Relaxed structures: KMgF3

In KMgF3, every Mg atom was replaced by Ca or V. Each began in the structure of KMgF3, and the atoms and the lattice relaxed within its symmetry.

KMgF3 (Pm-3m), relaxed in RPBE (SIESTA):
{"group": "Pm-3m", "cell": {"a": 4.158}, "sites": [["F", "3d", 0, 0, 0.5], ["K", "1b", 0.5, 0.5, 0.5], ["Mg", "1a", 0, 0, 0]]}

KCaF3 (Pm-3m), unstable to distortion according to a learned potential, relaxed in PBEsol (GPAW):
{"group": "Pm-3m", "cell": {"a": 4.412}, "sites": [["Ca", "1a", 0, 0, 0], ["F", "3d", 0, 0, 0.5], ["K", "1b", 0.5, 0.5, 0.5]]}

KCaF3 (Pm-3m), unstable to distortion according to a learned potential, relaxed in RPBE (SIESTA):
{"group": "Pm-3m", "cell": {"a": 4.57}, "sites": [["Ca", "1a", 0, 0, 0], ["F", "3d", 0, 0, 0.5], ["K", "1b", 0.5, 0.5, 0.5]]}

KVF3 (Pm-3m), spin-polarized, not the ground state, relaxed in PBEsol (GPAW):
{"group": "Pm-3m", "cell": {"a": 4.117}, "sites": [["F", "3d", 0, 0, 0.5], ["K", "1b", 0.5, 0.5, 0.5], ["V", "1a", 0, 0, 0]]}

KVF3 (Pm-3m), spin-polarized, not the ground state, relaxed in RPBE (SIESTA):
{"group": "Pm-3m", "cell": {"a": 4.271}, "sites": [["F", "3d", 0, 0, 0.5], ["K", "1b", 0.5, 0.5, 0.5], ["V", "1a", 0, 0, 0]]}

KVF3 (Pm-3m), held on the lattice of KMgF3, spin-polarized, relaxed in PBEsol (GPAW):
{"group": "Pm-3m", "cell": {"a": 3.992}, "sites": [["F", "3d", 0, 0, 0.5], ["K", "1b", 0.5, 0.5, 0.5], ["V", "1a", 0, 0, 0]]}

KVF3 (Pm-3m), held on the lattice of KMgF3, spin-polarized, relaxed in r2SCAN (VASP):
{"group": "Pm-3m", "cell": {"a": 3.971}, "sites": [["F", "3d", 0, 0, 0.5], ["K", "1b", 0.5, 0.5, 0.5], ["V", "1a", 0, 0, 0]]}

KVF3 (Pm-3m), held on the lattice of KMgF3, spin-polarized, relaxed in RPBE (SIESTA):
{"group": "Pm-3m", "cell": {"a": 4.158}, "sites": [["F", "3d", 0, 0, 0.5], ["K", "1b", 0.5, 0.5, 0.5], ["V", "1a", 0, 0, 0]]}
